Relaxed structures: AgCu2

One point defect at a time was put into AgCu2: Cu vacancy; Ag vacancy. The perfect cell has 27 atoms. Its lattice was held, and the atoms relaxed.

A neutral Cu vacancy in AgCu2 (I4/mmm), 27-atom cell, relaxed in r2SCAN (VASP):
{"group": "I4mm", "cell": {"a": 8.166, "c": 10.919}, "sites": [["Ag", "2a", 0, 0, 0.9917], ["Ag", "8c", 0.1657, 0.1657, 0.511], ["Ag", "8d", 0, 0.3322, 0.9941], ["Cu", "2a", 0, 0, 0.3302], ["Cu", "8c", 0.1626, 0.1626, 0.1762], ["Cu", "8c", 0.1642, 0.1642, 0.8138], ["Cu", "8d", 0, 0.3247, 0.3263], ["Cu", "8d", 0, 0.3449, 0.6789]]}

A neutral Cu vacancy in AgCu2 (I4/mmm), 27-atom cell, relaxed in PBEsol (GPAW):
{"group": "I4mm", "cell": {"a": 8.115, "c": 10.869}, "sites": [["Ag", "2a", 0, 0, 0.9945], ["Ag", "8c", 0.1656, 0.1656, 0.5087], ["Ag", "8d", 0, 0.3321, 0.9954], ["Cu", "2a", 0, 0, 0.3296], ["Cu", "8c", 0.1638, 0.1638, 0.8164], ["Cu", "8c", 0.164, 0.164, 0.1757], ["Cu", "8d", 0, 0.3271, 0.3266], ["Cu", "8d", 0, 0.3425, 0.677]]}

A neutral Ag vacancy in AgCu2 (I4/mmm), 27-atom cell, relaxed in r2SCAN (VASP):
{"group": "I4/mmm", "cell": {"a": 8.166, "c": 10.919}, "sites": [["Ag", "8h", 0.1678, 0.1678, 0.5], ["Ag", "8i", 0, 0.3179, 0], ["Cu", "4e", 0, 0, 0.3254], ["Cu", "16m", 0.1641, 0.1641, 0.1793], ["Cu", "16n", 0, 0.3364, 0.3248]]}

A neutral Ag vacancy in AgCu2 (I4/mmm), 27-atom cell, relaxed in PBEsol (GPAW):
{"group": "I4/mmm", "cell": {"a": 8.115, "c": 10.869}, "sites": [["Ag", "8h", 0.1678, 0.1678, 0.5], ["Ag", "8i", 0, 0.3192, 0], ["Cu", "4e", 0, 0, 0.3264], ["Cu", "16m", 0.1639, 0.1639, 0.1778], ["Cu", "16n", 0, 0.3361, 0.3258]]}
